Relaxed structures: RbGdO2

In RbGdO2, one O atom in 14 was replaced by N or S. All runs used one cell of 28 atoms, in which the atoms and the lattice relaxed.

RbGdO2 (R-3m), spin-polarized, relaxed in PBEsol:
{"group": "R-3m", "cell": {"a": 3.518, "c": 19.361}, "sites": [["Gd", "3b", 0, 0, 0.5], ["O", "6c", 0, 0, 0.2262], ["Rb", "3a", 0, 0, 0]]}

RbGdO2 (R-3m), spin-polarized, relaxed in r2SCAN:
{"group": "R-3m", "cell": {"a": 3.542, "c": 19.567}, "sites": [["Gd", "3b", 0, 0, 0.5], ["O", "6c", 0, 0, 0.2261], ["Rb", "3a", 0, 0, 0]]}

RbGdO2 (R-3m), spin-polarized, relaxed in HSE06:
{"group": "R-3m", "cell": {"a": 3.547, "c": 19.578}, "sites": [["Gd", "3b", 0, 0, 0.5], ["O", "6c", 0, 0, 0.2258], ["Rb", "3a", 0, 0, 0]]}

N substituting for O in RbGdO2 (R-3m), 1 in 14, spin-polarized, relaxed in PBEsol (doubtful):
{"group": "R3", "cell": {"a": 9.33, "c": 19.363}, "sites": [["Gd", "3a", 0, 0, 0.4999], ["Gd", "9b", 0.0482, 0.8079, 0.1664], ["Gd", "9b", 0.1424, 0.4292, 0.5002], ["N", "3a", 0, 0, 0.228], ["O", "3a", 0, 0, 0.7735], ["O", "9b", 0.0452, 0.8097, 0.8925], ["O", "9b", 0.0492, 0.8104, 0.4405], ["O", "9b", 0.1433, 0.4305, 0.2258], ["O", "9b", 0.1456, 0.4314, 0.7744], ["Rb", "3a", 0, 0, 0.0001], ["Rb", "9b", 0.0461, 0.8084, 0.6662], ["Rb", "9b", 0.1403, 0.4255, 0.0001]]}

N substituting for O in RbGdO2 (R-3m), 1 in 14, spin-polarized, relaxed in r2SCAN:
{"group": "R3", "cell": {"a": 9.406, "c": 19.57}, "sites": [["Gd", "3a", 0, 0, 0.4995], ["Gd", "9b", 0.0486, 0.8056, 0.1663], ["Gd", "9b", 0.1417, 0.4295, 0.5], ["N", "3a", 0, 0, 0.2311], ["O", "3a", 0, 0, 0.7735], ["O", "9b", 0.0445, 0.8093, 0.8922], ["O", "9b", 0.0499, 0.811, 0.4402], ["O", "9b", 0.1438, 0.4309, 0.2254], ["O", "9b", 0.1457, 0.4314, 0.7747], ["Rb", "3a", 0, 0, 0.0004], ["Rb", "9b", 0.046, 0.8085, 0.6661], ["Rb", "9b", 0.1392, 0.4239, 0.0004]]}

N substituting for O in RbGdO2 (R-3m), 1 in 14, spin-polarized, relaxed in HSE06:
{"group": "R3", "cell": {"a": 9.421, "c": 19.58}, "sites": [["Gd", "3a", 0, 0, 0.4994], ["Gd", "9b", 0.0486, 0.8054, 0.1663], ["Gd", "9b", 0.1417, 0.4295, 0.4999], ["N", "3a", 0, 0, 0.2311], ["O", "3a", 0, 0, 0.7737], ["O", "9b", 0.0444, 0.8093, 0.8919], ["O", "9b", 0.0498, 0.8109, 0.4405], ["O", "9b", 0.1439, 0.431, 0.2251], ["O", "9b", 0.1458, 0.4315, 0.775], ["Rb", "3a", 0, 0, 0.0005], ["Rb", "9b", 0.046, 0.8086, 0.6661], ["Rb", "9b", 0.1394, 0.4241, 0.0002]]}

S substituting for O in RbGdO2 (R-3m), 1 in 14, spin-polarized, relaxed in PBEsol:
{"group": "R3", "cell": {"a": 9.409, "c": 19.703}, "sites": [["Gd", "3a", 0, 0, 0.4963], ["Gd", "9b", 0.0493, 0.799, 0.1637], ["Gd", "9b", 0.1409, 0.4315, 0.4998], ["O", "3a", 0, 0, 0.7729], ["O", "9b", 0.0408, 0.8092, 0.8906], ["O", "9b", 0.0523, 0.8103, 0.4395], ["O", "9b", 0.1455, 0.4348, 0.222], ["O", "9b", 0.1498, 0.4331, 0.7769], ["Rb", "3a", 0, 0, 0.9999], ["Rb", "9b", 0.033, 0.7997, 0.6626], ["Rb", "9b", 0.1161, 0.3988, 0.0057], ["S", "3a", 0, 0, 0.2487]]}

S substituting for O in RbGdO2 (R-3m), 1 in 14, spin-polarized, relaxed in r2SCAN:
{"group": "R3", "cell": {"a": 9.476, "c": 19.92}, "sites": [["Gd", "3a", 0, 0, 0.4961], ["Gd", "9b", 0.0493, 0.7989, 0.1638], ["Gd", "9b", 0.1409, 0.4316, 0.4998], ["O", "3a", 0, 0, 0.7728], ["O", "9b", 0.0407, 0.8094, 0.8904], ["O", "9b", 0.0519, 0.8099, 0.4396], ["O", "9b", 0.1454, 0.435, 0.2217], ["O", "9b", 0.15, 0.433, 0.777], ["Rb", "3a", 0, 0, 0.9999], ["Rb", "9b", 0.0326, 0.7993, 0.6626], ["Rb", "9b", 0.1151, 0.3976, 0.0059], ["S", "3a", 0, 0, 0.249]]}

S substituting for O in RbGdO2 (R-3m), 1 in 14, spin-polarized, relaxed in HSE06:
{"group": "R3", "cell": {"a": 9.489, "c": 19.957}, "sites": [["Gd", "3a", 0, 0, 0.5034], ["Gd", "9b", 0.0426, 0.235, 0.1669], ["Gd", "9b", 0.132, 0.7158, 0.503], ["O", "3a", 0, 0, 0.2268], ["O", "9b", 0.0441, 0.2317, 0.4453], ["O", "9b", 0.0499, 0.2337, 0.8896], ["O", "9b", 0.1426, 0.7074, 0.7767], ["O", "9b", 0.143, 0.7183, 0.2267], ["Rb", "3a", 0, 0, 0.0001], ["Rb", "9b", 0.0504, 0.2666, 0.6604], ["Rb", "9b", 0.1329, 0.6997, 0.0043], ["S", "3a", 0, 0, 0.7512]]}
